Relaxed structures: LuH2O2Cl

Films of LuH2O2Cl with (010) faces were cut to different thicknesses. Each has the bulk's composition, and bare surfaces. The in-plane lattice was held at the bulk's, and all atoms relaxed.

LuH2O2Cl (P21/m), relaxed in HSE06:
{"group": "P2_1/m", "cell": {"a": 6.238, "b": 3.515, "c": 6.618, "beta": 104.18}, "sites": [["Cl", "2e", 0.2742, 0.25, 0.0837], ["H", "2e", 0.1217, 0.75, 0.8015], ["H", "2e", 0.3756, 0.25, 0.7323], ["Lu", "2e", 0.2232, 0.75, 0.3974], ["O", "2e", 0.0394, 0.75, 0.6577], ["O", "2e", 0.3942, 0.25, 0.5918]]}

LuH2O2Cl (P21/m), relaxed in PBEsol:
{"group": "P2_1/m", "cell": {"a": 6.156, "b": 3.473, "c": 6.452, "beta": 103.94}, "sites": [["Cl", "2e", 0.2743, 0.25, 0.074], ["H", "2e", 0.1228, 0.75, 0.8106], ["H", "2e", 0.3717, 0.25, 0.7419], ["Lu", "2e", 0.2236, 0.75, 0.3954], ["O", "2e", 0.0389, 0.75, 0.6604], ["O", "2e", 0.3952, 0.25, 0.5965]]}

LuH2O2Cl (P21/m), relaxed in r2SCAN:
{"group": "P2_1/m", "cell": {"a": 6.186, "b": 3.501, "c": 6.573, "beta": 104.46}, "sites": [["Cl", "2e", 0.274, 0.25, 0.0803], ["H", "2e", 0.1272, 0.75, 0.8037], ["H", "2e", 0.3736, 0.25, 0.7334], ["Lu", "2e", 0.222, 0.75, 0.3949], ["O", "2e", 0.0417, 0.75, 0.6587], ["O", "2e", 0.3943, 0.25, 0.5923]]}

The (010) surface of LuH2O2Cl (P21/m), 3.5 Å film, relaxed in HSE06:
12
Lattice="6.6152 0.0004 0 -1.5211 6.0482 0 0 0 14.7366" pbc="T T F"
H 3.69 0.557 5.24
H 0.914 3.497 5.993
Cl 5.271 5.037 6.007
O 3.461 0.285 6.127
O 1.732 3.211 6.408
Lu 3.015 4.758 7.268
Lu 2.079 1.291 7.469
O 3.362 2.838 8.328
O 1.633 5.764 8.609
Cl -0.176 1.012 8.73
H 4.18 2.551 8.744
H 1.404 5.491 9.496

The (010) surface of LuH2O2Cl (P21/m), 3.5 Å film, relaxed in PBEsol:
12
Lattice="6.4519 0 0 -1.4836 5.9747 0 0 0 14.7366" pbc="T T F"
H 3.718 0.563 5.252
Cl -1.195 5.042 6.048
O 3.435 0.289 6.137
H 0.791 3.586 6.121
O 1.632 3.226 6.474
Lu 2.983 4.715 7.334
Lu 1.985 1.26 7.403
O 3.336 2.749 8.263
H 4.177 2.389 8.615
O 1.533 5.686 8.6
Cl 6.163 0.933 8.689
H 1.25 5.412 9.484

The (010) surface of LuH2O2Cl (P21/m), 3.5 Å film, relaxed in r2SCAN:
12
Lattice="6.5736 -0.0189 0 -1.5292 5.9946 0 0 0 14.7366" pbc="T T F"
H 3.771 0.587 5.274
H 0.931 3.524 5.979
Cl -1.273 5.076 6.017
O 3.495 0.292 6.143
O 1.728 3.202 6.416
Lu 3.025 4.732 7.319
Lu 2.019 1.244 7.418
O 3.316 2.773 8.32
O 1.55 5.684 8.593
Cl 6.317 0.9 8.719
H 4.114 2.452 8.758
H 1.274 5.389 9.462

The (010) surface of LuH2O2Cl (P21/m), 5.2 Å film, relaxed in HSE06:
18
Lattice="6.6152 0.0004 0 -1.5211 6.0482 0 0 0 16.4731" pbc="T T F"
Cl 0.467 0.024 5.089
H 1.792 3.793 5.411
O 2.139 3.291 6.148
H 3.216 6.016 6.164
Lu 2.162 1.181 6.526
O 2.412 6.003 6.695
H 4.124 2.069 8.237
Cl 0.164 2.239 8.237
O 3.183 2.277 8.237
Lu 2.071 4.317 8.237
H -0.616 5.347 8.237
O 0.274 5.701 8.237
O 2.412 6.003 9.778
Lu 2.162 1.181 9.947
O 2.139 3.291 10.325
H 3.216 6.016 10.309
H 1.792 3.793 11.062
Cl 0.467 0.024 11.384

The (010) surface of LuH2O2Cl (P21/m), 5.2 Å film, relaxed in PBEsol:
18
Lattice="6.4519 0 0 -1.4836 5.9747 0 0 0 16.4731" pbc="T T F"
Cl 0.335 0.005 5.201
H 1.765 3.796 5.427
O 2.096 3.252 6.158
H 3.223 5.966 6.195
Lu 2.101 1.159 6.544
O 2.377 5.928 6.697
H 4.074 2 8.237
Cl 0.135 2.215 8.237
O 3.123 2.235 8.237
Lu 2.034 4.258 8.237
H -0.661 5.27 8.237
O 0.247 5.615 8.237
O 2.377 5.928 9.776
Lu 2.101 1.159 9.929
O 2.096 3.252 10.315
H 3.223 5.966 10.278
H 1.765 3.796 11.046
Cl 0.335 0.005 11.272

The (010) surface of LuH2O2Cl (P21/m), 5.2 Å film, relaxed in r2SCAN:
18
Lattice="6.5736 -0.0189 0 -1.5292 5.9946 0 0 0 16.4731" pbc="T T F"
Cl -1.072 5.956 5.129
H 1.747 3.776 5.418
O 2.106 3.266 6.147
H 3.204 5.969 6.174
Lu 2.141 1.163 6.533
O 2.395 5.963 6.705
H 4.102 2.027 8.237
Cl 0.141 2.204 8.237
O 3.163 2.258 8.237
Lu 2.056 4.279 8.237
H -0.636 5.272 8.237
O 0.255 5.632 8.237
O 2.395 5.963 9.769
Lu 2.141 1.163 9.94
O 2.106 3.266 10.326
H 3.204 5.969 10.299
H 1.747 3.776 11.055
Cl -1.072 5.956 11.344

The (010) surface of LuH2O2Cl (P21/m), 6.9 Å film, relaxed in HSE06:
24
Lattice="6.6152 0.0004 0 -1.5211 6.0482 0 0 0 18.2097" pbc="T T F"
Cl 0.653 0.035 5.083
H 1.514 3.774 5.606
H 4.895 0.306 5.95
O 2.015 3.355 6.309
O 4.141 0.191 6.539
Lu 2.211 1.202 6.671
Lu 2.629 4.588 8.048
H 4.272 2.2 8.198
O 3.327 2.369 8.27
O 0.746 5.721 8.304
Cl 0.189 1.665 8.493
H -0.096 5.29 8.499
H 5.19 0.758 9.711
Cl 4.905 4.383 9.717
O 4.348 0.327 9.906
O 1.767 3.68 9.94
H 0.822 3.848 10.011
Lu 2.465 1.461 10.162
Lu 2.883 4.847 11.539
O 0.953 5.857 11.67
O 3.079 2.694 11.9
H 0.199 5.743 12.26
H 3.58 2.275 12.603
Cl 4.441 6.014 13.127

The (010) surface of LuH2O2Cl (P21/m), 6.9 Å film, relaxed in PBEsol:
24
Lattice="6.4519 0 0 -1.4836 5.9747 0 0 0 18.2097" pbc="T T F"
Cl 0.57 0 5.174
H 1.384 3.765 5.675
H 4.871 0.293 5.989
O 1.927 3.329 6.355
O 4.069 0.193 6.551
Lu 2.167 1.192 6.689
Lu 2.589 4.543 8.074
H 4.239 2.161 8.217
O 3.278 2.351 8.281
O 0.712 5.668 8.321
Cl 0.123 1.648 8.469
H -0.146 5.23 8.53
H 5.115 0.745 9.68
Cl 4.845 4.327 9.741
O 4.256 0.307 9.889
O 1.69 3.624 9.929
H 0.729 3.813 9.993
Lu 2.379 1.432 10.136
Lu 2.801 4.783 11.52
O 0.899 5.782 11.659
O 3.041 2.646 11.855
H 0.097 5.682 12.221
H 3.584 2.21 12.534
Cl 5.882 0 13.036

The (010) surface of LuH2O2Cl (P21/m), 6.9 Å film, relaxed in r2SCAN:
24
Lattice="6.5736 -0.0189 0 -1.5292 5.9946 0 0 0 18.2097" pbc="T T F"
Cl -0.859 5.914 5.15
H 1.467 3.774 5.645
H 4.896 0.308 5.966
O 1.99 3.339 6.325
O 4.134 0.204 6.551
Lu 2.203 1.192 6.675
Lu 2.628 4.557 8.067
H 4.258 2.162 8.207
O 3.312 2.347 8.279
O 0.73 5.669 8.316
Cl 0.155 1.646 8.446
H -0.112 5.218 8.479
H 5.157 0.758 9.731
Cl 4.89 4.329 9.763
O 4.315 0.307 9.893
O 1.732 3.628 9.93
H 0.786 3.813 10.002
Lu 2.417 1.419 10.143
Lu 2.842 4.784 11.535
O 0.911 5.772 11.659
O 3.054 2.637 11.884
H 0.148 5.668 12.244
H 3.577 2.202 12.565
Cl 5.903 0.062 13.06
